Relaxed structures: La2ScAlO6

A uniaxial stress strained La2ScAlO6 along [1-100]. Positive strain is tensile. The atoms and the rest of the lattice relaxed, so that the only stress is the imposed one.

La2ScAlO6 (R-3), -0.5% uniaxial strain along [1-100], relaxed in PBEsol (VASP):
{"group": "P-1", "cell": {"a": 5.494, "b": 5.499, "c": 5.532, "alpha": 60.34, "beta": 60.53, "gamma": 60.14}, "sites": [["Al", "1h", 0.5, 0.5, 0.5], ["La", "2i", 0.2432, 0.2492, 0.2601], ["O", "2i", 0.2132, 0.307, 0.6975], ["O", "2i", 0.2205, 0.7909, 0.689], ["O", "2i", 0.3427, 0.7377, 0.1782], ["Sc", "1a", 0, 0, 0]]}

La2ScAlO6 (R-3), +0.5% uniaxial strain along [1-100], relaxed in PBEsol (VASP):
{"group": "P-1", "cell": {"a": 5.482, "b": 5.483, "c": 5.494, "alpha": 61.04, "beta": 61.05, "gamma": 60.76}, "sites": [["Al", "1h", 0.5, 0.5, 0.5], ["La", "2i", 0.2513, 0.2522, 0.2535], ["O", "2i", 0.1917, 0.7387, 0.3287], ["O", "2i", 0.2636, 0.6689, 0.8105], ["O", "2i", 0.3284, 0.1918, 0.7323], ["Sc", "1a", 0, 0, 0]]}

La2ScAlO6 (R-3), +1% uniaxial strain along [1-100], relaxed in PBEsol (VASP):
{"group": "P-1", "cell": {"a": 5.49, "b": 5.49, "c": 5.545, "alpha": 89.89, "beta": 60.7, "gamma": 60.01}, "sites": [["Al", "1g", 0, 0.5, 0.5], ["La", "2i", 0.4915, 0.7559, 0.2615], ["O", "2i", 0.0093, 0.7812, 0.6893], ["O", "2i", 0.0817, 0.6563, 0.1776], ["O", "2i", 0.4804, 0.2144, 0.3048], ["Sc", "1a", 0, 0, 0]]}

La2ScAlO6 (R-3), +1% uniaxial strain along [1-100], other dimensions held, relaxed in PBEsol (VASP):
{"group": "P-1", "cell": {"a": 5.492, "b": 5.492, "c": 5.507, "alpha": 61.19, "beta": 61.19, "gamma": 60.77}, "sites": [["Al", "1h", 0.5, 0.5, 0.5], ["La", "2i", 0.2455, 0.2508, 0.2593], ["O", "2i", 0.2034, 0.3164, 0.7087], ["O", "2i", 0.2334, 0.8003, 0.6791], ["O", "2i", 0.3416, 0.7345, 0.1789], ["Sc", "1a", 0, 0, 0]]}
